Orthorhombic SrPd5Ga2 from first principles

The starting structure is a calculated one from the Alexandria database (agm003476227).

r2SCAN: meta-GGA DFT, gave the structure
HSE06: hybrid DFT, relaxed for itself
PBEsol: plane-wave DFT, relaxed for itself
MACE-MPA-0: machine-learned potential, relaxed for itself

Computing times, on virtual CPUs of a shared AMD EPYC server
Method | k-points | One run
r2SCAN | 11×11×11 | 1.8 min on 2 CPUs
PBEsol | 11×11×11 | 1.9 min on 1 CPU
r2SCAN (second run) | 11×11×11 | 61 s on 2 CPUs
HSE06 | 9×9×9 | 65 s on 16 CPUs
HSE03 | 9×9×9 | 63 s on 16 CPUs
MACE-MPA-0 | n/a | under 1 s on 1 CPU
One run is the wall time to compute the 8-atom cell from scratch, at fixed geometry with those k-points, plus any analysis of its bands, orbitals and charges, which differs between methods.

HSE06 tends to make a metal's bands too wide and its moments too large, so a GGA is often nearer to measurement. The density of states is a broadened average over interpolated bands, and can be 20% or more from the value at the Fermi level itself.

The crystal is orthorhombic (Immm). Its primitive cell in extended XYZ format, in Å:
8
Lattice="-1.9934 3.5386 5.0668 1.9934 -3.5386 5.0668 1.9934 3.5386 -5.0668" pbc="T T T"
Ga 1.993 0 2.652
Ga 0 3.539 2.414
Sr 0 0 0
Pd 0 3.539 0
Pd 0 1.375 3.583
Pd 1.993 2.163 1.484
Pd 1.993 2.163 -1.484
Pd 0 1.375 6.551

Property | Method and value
Formation energy (eV/atom) | r2SCAN gives −0.676, HSE06 gives −0.799, PBEsol gives −0.640, MACE-MPA-0 gives −0.647
Volume per atom (Å³) | r2SCAN gives 17.87, HSE06 gives 18.06, PBEsol gives 17.43, MACE-MPA-0 gives 18.40
Bulk modulus (GPa) | r2SCAN gives 111, PBEsol gives 118, MACE-MPA-0 gives 92
Density of states at E_F (states/eV per atom) | r2SCAN gives 0.29, HSE06 gives 0.24, PBEsol gives 0.30
Shear modulus (GPa) | r2SCAN gives 43, PBEsol gives 46, MACE-MPA-0 gives 35
Debye temperature from elasticity (K) | r2SCAN gives 281, PBEsol gives 290, MACE-MPA-0 gives 256
Highest phonon at Γ (cm⁻¹) | PBEsol gives 266, MACE-MPA-0 gives 220

It has no band gap in r2SCAN. It has none in HSE06 or HSE03 either.

At 0 K, PBEsol finds no imaginary vibration at the zone centre.